Relaxed structures: SnHfO3

In SnHfO3 at 3 GPa, every Sn atom was replaced by Ge or Pb. Each began in the structure of SnHfO3, and the atoms and the lattice relaxed at 3 GPa within its symmetry.

GeHfO3 (Pm-3m), at 3 GPa, relaxed in PBEsol (VASP):
{"group": "Pm-3m", "cell": {"a": 4.032}, "sites": [["Ge", "1a", 0, 0, 0], ["Hf", "1b", 0.5, 0.5, 0.5], ["O", "3c", 0, 0.5, 0.5]]}

PbHfO3 (Pm-3m), at 3 GPa, relaxed in PBEsol (VASP):
{"group": "Pm-3m", "cell": {"a": 4.085}, "sites": [["Hf", "1b", 0.5, 0.5, 0.5], ["O", "3c", 0, 0.5, 0.5], ["Pb", "1a", 0, 0, 0]]}
